Relaxed structures: C12H14Ru

Hydrostatic pressure was applied to C12H14Ru. The atoms and the lattice relaxed at each pressure.

C12H14Ru (P212121), relaxed in rVV10:
{"group": "P2_12_12_1", "cell": {"a": 5.839, "b": 7.898, "c": 19.679}, "sites": [["C", "4a", 0.0087, 0.962, 0.9394], ["C", "4a", 0.0096, 0.1779, 0.2875], ["C", "4a", 0.0372, 0.5881, 0.6109], ["C", "4a", 0.0549, 0.2875, 0.3433], ["C", "4a", 0.0931, 0.3271, 0.0493], ["C", "4a", 0.1176, 0.2075, 0.7222], ["C", "4a", 0.1213, 0.9, 0.134], ["C", "4a", 0.1365, 0.4675, 0.9963], ["C", "4a", 0.1637, 0.0937, 0.6676], ["C", "4a", 0.1891, 0.4058, 0.5232], ["C", "4a", 0.207, 0.6811, 0.2457], ["C", "4a", 0.2259, 0.3622, 0.1145], ["H", "4a", 0.0236, 0.0346, 0.5159], ["H", "4a", 0.032, 0.0074, 0.6492], ["H", "4a", 0.0492, 0.706, 0.7531], ["H", "4a", 0.0904, 0.8182, 0.4388], ["H", "4a", 0.091, 0.9798, 0.0898], ["H", "4a", 0.0962, 0.1314, 0.8544], ["H", "4a", 0.1388, 0.0868, 0.2715], ["H", "4a", 0.1425, 0.2027, 0.0282], ["H", "4a", 0.1637, 0.2934, 0.4918], ["H", "4a", 0.1749, 0.285, 0.1581], ["H", "4a", 0.1786, 0.9065, 0.9447], ["H", "4a", 0.1966, 0.4123, 0.9478], ["H", "4a", 0.2201, 0.283, 0.3689], ["H", "4a", 0.2397, 0.5937, 0.2874], ["Ru", "4a", 0.2378, 0.365, 0.6329]]}

C12H14Ru (P212121), relaxed in HSE06+D3(BJ):
{"group": "P2_12_12_1", "cell": {"a": 5.882, "b": 7.921, "c": 19.72}, "sites": [["C", "4a", 0.0008, 0.9616, 0.9375], ["C", "4a", 0.0032, 0.1728, 0.2891], ["C", "4a", 0.046, 0.5858, 0.6123], ["C", "4a", 0.0496, 0.2804, 0.3443], ["C", "4a", 0.0909, 0.3311, 0.0507], ["C", "4a", 0.1176, 0.214, 0.7191], ["C", "4a", 0.1227, 0.8917, 0.1328], ["C", "4a", 0.1359, 0.4687, 0.9984], ["C", "4a", 0.1646, 0.1018, 0.6652], ["C", "4a", 0.1944, 0.4059, 0.5258], ["C", "4a", 0.2106, 0.6765, 0.2431], ["C", "4a", 0.22, 0.3673, 0.1153], ["H", "4a", 0.021, 0.0349, 0.5145], ["H", "4a", 0.0351, 0.0173, 0.6462], ["H", "4a", 0.0479, 0.7131, 0.7571], ["H", "4a", 0.084, 0.1291, 0.853], ["H", "4a", 0.0902, 0.8235, 0.4379], ["H", "4a", 0.0919, 0.9697, 0.0888], ["H", "4a", 0.1294, 0.0821, 0.2729], ["H", "4a", 0.1394, 0.2074, 0.0305], ["H", "4a", 0.1685, 0.9071, 0.9428], ["H", "4a", 0.1685, 0.2948, 0.4946], ["H", "4a", 0.169, 0.2913, 0.1586], ["H", "4a", 0.1982, 0.4135, 0.9508], ["H", "4a", 0.2129, 0.2754, 0.3693], ["H", "4a", 0.2446, 0.5899, 0.2842], ["Ru", "4a", 0.2409, 0.3665, 0.633]]}

C12H14Ru (P212121), at 1.5 GPa, relaxed in r2SCAN+D3(BJ) (doubtful: two programs disagree under rVV10):
{"group": "P2_12_12_1", "cell": {"a": 5.66, "b": 7.652, "c": 19.18}, "sites": [["C", "4a", 0.013, 0.1776, 0.288], ["C", "4a", 0.0188, 0.9625, 0.9394], ["C", "4a", 0.0321, 0.5908, 0.6118], ["C", "4a", 0.0588, 0.2903, 0.3448], ["C", "4a", 0.0918, 0.3255, 0.0473], ["C", "4a", 0.1116, 0.2053, 0.7223], ["C", "4a", 0.1214, 0.9064, 0.1328], ["C", "4a", 0.1395, 0.4687, 0.9937], ["C", "4a", 0.1589, 0.0872, 0.6672], ["C", "4a", 0.182, 0.403, 0.5221], ["C", "4a", 0.2079, 0.6809, 0.2462], ["C", "4a", 0.2236, 0.3616, 0.1144], ["H", "4a", 0.0228, 0.0384, 0.5195], ["H", "4a", 0.0245, 0.9984, 0.6486], ["H", "4a", 0.0589, 0.7043, 0.7523], ["H", "4a", 0.0914, 0.988, 0.0877], ["H", "4a", 0.0964, 0.8169, 0.4414], ["H", "4a", 0.1028, 0.1355, 0.8524], ["H", "4a", 0.143, 0.1981, 0.0262], ["H", "4a", 0.1449, 0.0831, 0.2724], ["H", "4a", 0.1506, 0.2889, 0.4899], ["H", "4a", 0.167, 0.2838, 0.1588], ["H", "4a", 0.1942, 0.9079, 0.9442], ["H", "4a", 0.2024, 0.4121, 0.9444], ["H", "4a", 0.2275, 0.286, 0.371], ["H", "4a", 0.2404, 0.5905, 0.2884], ["Ru", "4a", 0.2351, 0.3626, 0.6325]]}

C12H14Ru (P212121), at 1.5 GPa, relaxed in rVV10 (doubtful: two programs disagree under rVV10):
{"group": "P2_12_12_1", "cell": {"a": 5.677, "b": 7.706, "c": 19.253}, "sites": [["C", "4a", 0.0162, 0.1818, 0.2866], ["C", "4a", 0.0193, 0.9624, 0.9401], ["C", "4a", 0.0298, 0.5908, 0.6114], ["C", "4a", 0.0612, 0.2943, 0.3436], ["C", "4a", 0.0917, 0.3246, 0.0476], ["C", "4a", 0.1136, 0.201, 0.7243], ["C", "4a", 0.1203, 0.9096, 0.1338], ["C", "4a", 0.1373, 0.4682, 0.9937], ["C", "4a", 0.1597, 0.084, 0.6686], ["C", "4a", 0.1821, 0.4036, 0.5214], ["C", "4a", 0.2052, 0.685, 0.2479], ["C", "4a", 0.2261, 0.3598, 0.1146], ["H", "4a", 0.0245, 0.9954, 0.65], ["H", "4a", 0.0265, 0.0375, 0.5189], ["H", "4a", 0.0574, 0.6996, 0.7503], ["H", "4a", 0.0901, 0.9912, 0.0886], ["H", "4a", 0.097, 0.8155, 0.4406], ["H", "4a", 0.1069, 0.1352, 0.8531], ["H", "4a", 0.1429, 0.1973, 0.0261], ["H", "4a", 0.1492, 0.0881, 0.2707], ["H", "4a", 0.1529, 0.2892, 0.4892], ["H", "4a", 0.1712, 0.2817, 0.1591], ["H", "4a", 0.1946, 0.9066, 0.9451], ["H", "4a", 0.198, 0.4114, 0.944], ["H", "4a", 0.2303, 0.2896, 0.37], ["H", "4a", 0.2376, 0.5954, 0.2905], ["Ru", "4a", 0.235, 0.3616, 0.6331]]}

C12H14Ru (P212121), at 1.5 GPa, relaxed in HSE06+D3(BJ):
{"group": "P2_12_12_1", "cell": {"a": 5.67, "b": 7.661, "c": 19.171}, "sites": [["C", "4a", 0.0116, 0.1762, 0.288], ["C", "4a", 0.0156, 0.9622, 0.9386], ["C", "4a", 0.0353, 0.59, 0.6124], ["C", "4a", 0.0574, 0.2882, 0.3447], ["C", "4a", 0.0901, 0.3268, 0.048], ["C", "4a", 0.1123, 0.2068, 0.7222], ["C", "4a", 0.1217, 0.9037, 0.1328], ["C", "4a", 0.1385, 0.469, 0.9946], ["C", "4a", 0.1592, 0.09, 0.6669], ["C", "4a", 0.1844, 0.4031, 0.5231], ["C", "4a", 0.2086, 0.6796, 0.246], ["C", "4a", 0.2214, 0.3631, 0.1149], ["H", "4a", 0.023, 0.0387, 0.5188], ["H", "4a", 0.0251, 0.0018, 0.648], ["H", "4a", 0.0581, 0.7059, 0.7527], ["H", "4a", 0.0914, 0.985, 0.0877], ["H", "4a", 0.0977, 0.8188, 0.4408], ["H", "4a", 0.0986, 0.1352, 0.8518], ["H", "4a", 0.1403, 0.1994, 0.027], ["H", "4a", 0.1427, 0.0819, 0.2723], ["H", "4a", 0.1533, 0.2891, 0.4911], ["H", "4a", 0.1654, 0.2852, 0.1592], ["H", "4a", 0.1905, 0.9077, 0.9434], ["H", "4a", 0.202, 0.4124, 0.9455], ["H", "4a", 0.2258, 0.2834, 0.3708], ["H", "4a", 0.2415, 0.5894, 0.2881], ["Ru", "4a", 0.2364, 0.363, 0.633]]}

C12H14Ru (P212121), at 3 GPa, relaxed in r2SCAN+D3(BJ):
{"group": "P2_12_12_1", "cell": {"a": 5.543, "b": 7.53, "c": 18.905}, "sites": [["C", "4a", 0.0187, 0.179, 0.2873], ["C", "4a", 0.0256, 0.5932, 0.612], ["C", "4a", 0.0263, 0.9628, 0.9399], ["C", "4a", 0.0638, 0.2933, 0.345], ["C", "4a", 0.0911, 0.323, 0.0464], ["C", "4a", 0.1096, 0.2018, 0.724], ["C", "4a", 0.1203, 0.9112, 0.1327], ["C", "4a", 0.1394, 0.4686, 0.9921], ["C", "4a", 0.1567, 0.082, 0.6681], ["C", "4a", 0.1781, 0.4018, 0.5211], ["C", "4a", 0.2057, 0.6826, 0.2479], ["C", "4a", 0.2249, 0.3591, 0.1145], ["H", "4a", 0.0198, 0.9915, 0.6494], ["H", "4a", 0.026, 0.0396, 0.5212], ["H", "4a", 0.0637, 0.7003, 0.7499], ["H", "4a", 0.0907, 0.9935, 0.0869], ["H", "4a", 0.1007, 0.8142, 0.4422], ["H", "4a", 0.1125, 0.1388, 0.852], ["H", "4a", 0.1433, 0.1941, 0.0247], ["H", "4a", 0.1445, 0.2862, 0.4886], ["H", "4a", 0.1533, 0.0828, 0.2719], ["H", "4a", 0.166, 0.2802, 0.1593], ["H", "4a", 0.2031, 0.4115, 0.942], ["H", "4a", 0.2055, 0.9081, 0.9446], ["H", "4a", 0.2353, 0.2886, 0.3718], ["H", "4a", 0.2373, 0.591, 0.2908], ["Ru", "4a", 0.2333, 0.3613, 0.6328]]}

C12H14Ru (P212121), at 3 GPa, relaxed in rVV10:
{"group": "P2_12_12_1", "cell": {"a": 5.566, "b": 7.59, "c": 19.003}, "sites": [["C", "4a", 0.0215, 0.1828, 0.2863], ["C", "4a", 0.0235, 0.5923, 0.6115], ["C", "4a", 0.0266, 0.9624, 0.9405], ["C", "4a", 0.0654, 0.2973, 0.344], ["C", "4a", 0.0913, 0.3228, 0.0468], ["C", "4a", 0.1118, 0.1977, 0.7255], ["C", "4a", 0.1196, 0.9144, 0.1335], ["C", "4a", 0.1378, 0.4683, 0.9922], ["C", "4a", 0.1571, 0.0787, 0.6691], ["C", "4a", 0.178, 0.4022, 0.5203], ["C", "4a", 0.2033, 0.6866, 0.2491], ["C", "4a", 0.2275, 0.3582, 0.1146], ["H", "4a", 0.0194, 0.9885, 0.6505], ["H", "4a", 0.0287, 0.0391, 0.5205], ["H", "4a", 0.062, 0.696, 0.7485], ["H", "4a", 0.0901, 0.997, 0.0877], ["H", "4a", 0.1008, 0.8137, 0.4414], ["H", "4a", 0.1161, 0.1371, 0.8527], ["H", "4a", 0.1435, 0.1941, 0.0249], ["H", "4a", 0.1464, 0.2866, 0.4877], ["H", "4a", 0.1571, 0.0873, 0.2708], ["H", "4a", 0.1699, 0.2794, 0.1596], ["H", "4a", 0.1993, 0.4108, 0.9418], ["H", "4a", 0.2056, 0.9065, 0.9453], ["H", "4a", 0.2348, 0.5955, 0.2923], ["H", "4a", 0.2371, 0.2923, 0.371], ["Ru", "4a", 0.2329, 0.36, 0.6332]]}

C12H14Ru (P212121), at 3 GPa, relaxed in HSE06+D3(BJ):
{"group": "P2_12_12_1", "cell": {"a": 5.546, "b": 7.527, "c": 18.871}, "sites": [["C", "4a", 0.0176, 0.1777, 0.2874], ["C", "4a", 0.0236, 0.9625, 0.9393], ["C", "4a", 0.0287, 0.5924, 0.6124], ["C", "4a", 0.0629, 0.2915, 0.345], ["C", "4a", 0.0893, 0.3242, 0.0469], ["C", "4a", 0.1102, 0.203, 0.7239], ["C", "4a", 0.1204, 0.9091, 0.1325], ["C", "4a", 0.1381, 0.469, 0.9928], ["C", "4a", 0.1569, 0.0842, 0.6677], ["C", "4a", 0.1804, 0.4017, 0.5218], ["C", "4a", 0.2063, 0.6814, 0.2477], ["C", "4a", 0.2226, 0.3604, 0.1149], ["H", "4a", 0.0202, 0.9942, 0.6487], ["H", "4a", 0.027, 0.0399, 0.5206], ["H", "4a", 0.0633, 0.7016, 0.7503], ["H", "4a", 0.0904, 0.9912, 0.0866], ["H", "4a", 0.1023, 0.8158, 0.4417], ["H", "4a", 0.1089, 0.1381, 0.8515], ["H", "4a", 0.1409, 0.195, 0.0253], ["H", "4a", 0.1473, 0.2861, 0.4893], ["H", "4a", 0.1518, 0.0814, 0.2719], ["H", "4a", 0.1646, 0.2814, 0.1598], ["H", "4a", 0.2021, 0.4115, 0.9428], ["H", "4a", 0.2023, 0.9076, 0.9441], ["H", "4a", 0.2343, 0.2864, 0.3718], ["H", "4a", 0.2386, 0.5899, 0.2905], ["Ru", "4a", 0.2344, 0.3616, 0.6333]]}

C12H14Ru (P212121), at 4.5 GPa, relaxed in r2SCAN+D3(BJ):
{"group": "P2_12_12_1", "cell": {"a": 5.458, "b": 7.435, "c": 18.703}, "sites": [["C", "4a", 0.0211, 0.5948, 0.6121], ["C", "4a", 0.0231, 0.18, 0.2873], ["C", "4a", 0.0324, 0.9631, 0.9402], ["C", "4a", 0.0674, 0.2958, 0.3455], ["C", "4a", 0.0907, 0.3219, 0.0455], ["C", "4a", 0.1083, 0.1992, 0.7251], ["C", "4a", 0.1198, 0.9153, 0.1324], ["C", "4a", 0.1403, 0.4691, 0.9909], ["C", "4a", 0.1549, 0.0776, 0.6686], ["C", "4a", 0.1741, 0.4006, 0.5202], ["C", "4a", 0.2037, 0.6837, 0.2488], ["C", "4a", 0.2256, 0.3577, 0.1145], ["H", "4a", 0.0159, 0.9858, 0.65], ["H", "4a", 0.0274, 0.0409, 0.5226], ["H", "4a", 0.067, 0.6976, 0.7483], ["H", "4a", 0.091, 0.9985, 0.0861], ["H", "4a", 0.1037, 0.8131, 0.443], ["H", "4a", 0.1194, 0.1408, 0.8516], ["H", "4a", 0.1384, 0.284, 0.4874], ["H", "4a", 0.1436, 0.1916, 0.0236], ["H", "4a", 0.1601, 0.0824, 0.2722], ["H", "4a", 0.1647, 0.2783, 0.1598], ["H", "4a", 0.205, 0.4112, 0.9403], ["H", "4a", 0.2145, 0.9083, 0.9447], ["H", "4a", 0.2343, 0.5909, 0.2922], ["H", "4a", 0.2407, 0.291, 0.373], ["Ru", "4a", 0.2315, 0.3601, 0.6329]]}

C12H14Ru (P212121), at 4.5 GPa, relaxed in rVV10:
{"group": "P2_12_12_1", "cell": {"a": 5.486, "b": 7.506, "c": 18.81}, "sites": [["C", "4a", 0.0188, 0.5936, 0.6116], ["C", "4a", 0.0251, 0.1838, 0.2862], ["C", "4a", 0.0325, 0.9623, 0.9409], ["C", "4a", 0.0692, 0.2991, 0.3445], ["C", "4a", 0.091, 0.3216, 0.046], ["C", "4a", 0.1101, 0.1953, 0.7265], ["C", "4a", 0.1185, 0.9177, 0.1332], ["C", "4a", 0.1385, 0.4685, 0.991], ["C", "4a", 0.1559, 0.0752, 0.6696], ["C", "4a", 0.1747, 0.4012, 0.5195], ["C", "4a", 0.202, 0.6878, 0.25], ["C", "4a", 0.2283, 0.357, 0.1145], ["H", "4a", 0.0163, 0.9838, 0.651], ["H", "4a", 0.0302, 0.0401, 0.522], ["H", "4a", 0.0655, 0.6935, 0.747], ["H", "4a", 0.0896, 0.0008, 0.0869], ["H", "4a", 0.1035, 0.8125, 0.442], ["H", "4a", 0.123, 0.139, 0.8524], ["H", "4a", 0.1412, 0.2847, 0.4866], ["H", "4a", 0.1437, 0.1917, 0.0238], ["H", "4a", 0.1629, 0.0871, 0.271], ["H", "4a", 0.169, 0.2777, 0.16], ["H", "4a", 0.2007, 0.4103, 0.9401], ["H", "4a", 0.2142, 0.9064, 0.9455], ["H", "4a", 0.2327, 0.5958, 0.2936], ["H", "4a", 0.2425, 0.2939, 0.3721], ["Ru", "4a", 0.2313, 0.359, 0.6333]]}
